Relaxed structures: Ge7C

One point defect at a time was put into Ge7C: C vacancy; Ge vacancy (next to 1 C); Ge vacancy (next to 4 Ge). The perfect cell has 32 atoms. Its lattice was held, and the atoms relaxed.

Ge7C (P-43m), relaxed in LDA (VASP):
{"group": "P-43m", "cell": {"a": 5.387}, "sites": [["C", "1a", 0, 0, 0], ["Ge", "3c", 0, 0.5, 0.5], ["Ge", "4e", 0.2246, 0.2246, 0.2246]]}

A neutral C vacancy in Ge7C (P-43m), 32-atom cell, relaxed in r2SCAN (VASP):
{"group": "I-43m", "cell": {"a": 10.817}, "sites": [["C", "6b", 0, 0, 0.5], ["Ge", "8c", 0.1064, 0.1064, 0.1064], ["Ge", "24g", 0.0067, 0.2496, 0.2496], ["Ge", "24g", 0.1104, 0.1104, 0.6146]]}

A neutral Ge vacancy (next to 1 C) in Ge7C (P-43m), 32-atom cell, relaxed in r2SCAN (VASP):
{"group": "R3m", "cell": {"a": 15.298, "c": 9.368}, "sites": [["C", "3a", 0, 0, 0.54], ["C", "9b", 0.1674, 0.3347, 0.8335], ["Ge", "9b", 0.0001, 0.5001, 0.2753], ["Ge", "9b", 0.0696, 0.1391, 0.161], ["Ge", "9b", 0.0921, 0.1841, 0.9075], ["Ge", "9b", 0.1474, 0.0737, 0.5767], ["Ge", "9b", 0.1682, 0.0841, 0.8349], ["Ge", "18c", 0.085, 0.4158, 0.1651], ["Ge", "18c", 0.0986, 0.4154, 0.9045]]}

A neutral Ge vacancy (next to 1 C) in Ge7C (P-43m), 32-atom cell, relaxed in PBEsol (GPAW):
{"group": "R3m", "cell": {"a": 15.309, "c": 9.375}, "sites": [["C", "3a", 0, 0, 0.5374], ["C", "9b", 0.1675, 0.335, 0.834], ["Ge", "9b", 0.0002, 0.5001, 0.2771], ["Ge", "9b", 0.0671, 0.1341, 0.1621], ["Ge", "9b", 0.0928, 0.1857, 0.9088], ["Ge", "9b", 0.1472, 0.0736, 0.576], ["Ge", "9b", 0.1677, 0.0839, 0.8354], ["Ge", "18c", 0.0845, 0.4153, 0.1647], ["Ge", "18c", 0.0996, 0.4165, 0.9031]]}

A neutral Ge vacancy (next to 4 Ge) in Ge7C (P-43m), 32-atom cell, relaxed in r2SCAN (VASP):
{"group": "I-42m", "cell": {"a": 10.817, "c": 10.817}, "sites": [["C", "8i", 0.2498, 0.2498, 0.9944], ["Ge", "2b", 0, 0, 0.5], ["Ge", "4c", 0, 0.5, 0], ["Ge", "8i", 0.1238, 0.1238, 0.0811], ["Ge", "8i", 0.1388, 0.8612, 0.3872], ["Ge", "16j", 0.0014, 0.2418, 0.243], ["Ge", "16j", 0.1372, 0.3597, 0.3828]]}

A neutral Ge vacancy (next to 4 Ge) in Ge7C (P-43m), 32-atom cell, relaxed in LDA (VASP):
{"group": "I-42m", "cell": {"a": 10.774, "c": 10.774}, "sites": [["C", "8i", 0.2489, 0.2489, 0.994], ["Ge", "2b", 0, 0, 0.5], ["Ge", "4c", 0, 0.5, 0], ["Ge", "8i", 0.1215, 0.1215, 0.0768], ["Ge", "8i", 0.1404, 0.1404, 0.6114], ["Ge", "16j", 0.0023, 0.2401, 0.2427], ["Ge", "16j", 0.138, 0.3594, 0.3826]]}
